Gd3FeSi3 (C2/m)

The starting structure is that of Er3FeSi3 (C2/m), with Er replaced by Gd.

Method
VASP relaxed the atoms and the lattice in PBE+U, with PBE PAW potentials (Si, Fe_pv, Gd), a 520 eV cutoff, Gaussian smearing of 0.1 eV, U = 6 eV on Gd f and 7×7×2 k-points along the computed cell's own vectors. The spins are collinear and spin–orbit coupling is left out, so no moment has an orbital part. An atom's moment is the part within a sphere round it, so the atoms' moments needn't add up to the cell's.

Computing times, on virtual CPUs of a shared Intel Xeon server
Method | k-points | Work | Runs | Total CPU time
PBE+U (VASP) | 7×7×2 | 1 cell of 14 atoms, relaxed | 6 | 100 h
A total includes any relaxation, mostly from another method's geometry, and further runs for band edges, spin states, other properties or references, whose cells and meshes can differ.

The PBE+U formation energy is against the pure elements, each relaxed by the same method, and has no fitted corrections. In a test on known compounds, such values lay typically 0.05 eV per atom from measured enthalpies, and over 0.18 in one case of ten. It doesn't show whether the crystal is stable against other compounds.

Results
Property | Method and value
Net spin moment of the 14-atom cell | PBE+U gives 44.12 μB
Formation energy | PBE+U gives −0.686 eV/atom
Volume | PBE+U gives 20.40 Å³ per atom

In PBE+U the state given has antiparallel spins that don't cancel, and no gap or one of under 0.1 eV. Its spins started with sizes of 3 μB on Fe and 7 μB on Gd. The crystal was first relaxed from a start with the spin of Gd opposed to those of the 3d metals, and one other pattern of signs was then tried at that geometry. That ended with much the same moments as the first. An order that wasn't tried may lie lower. The relaxation kept the symmetry of the atoms and their starting spins. Any distortions of under 0.02 Å were then averaged out.

Structure
The crystal is monoclinic, C2/m (No. 12), with a = 10.731 Å, b = 4.179 Å, c = 13.700 Å, β = 111.6°. These and the sites are of the conventional cell, and the computed one has 14 atoms.

Element | Site | Position | Spin moment in PBE+U (μB)
Si | 4i | 0.1510, 0, 0.5445 | 0.00
Si | 4i | 0.1051, 0, 0.0759 | −0.04
Si | 4i | 0.0577, 0, 0.2433 | −0.04
Fe | 4i | 0.2441, 0, 0.4159 | −0.45
Gd | 4i | 0.7487, 0, 0.2293 | 7.02
Gd | 4i | 0.5234, 0, 0.3804 | 6.95
Gd | 4i | 0.3945, 0, 0.0806 | 7.04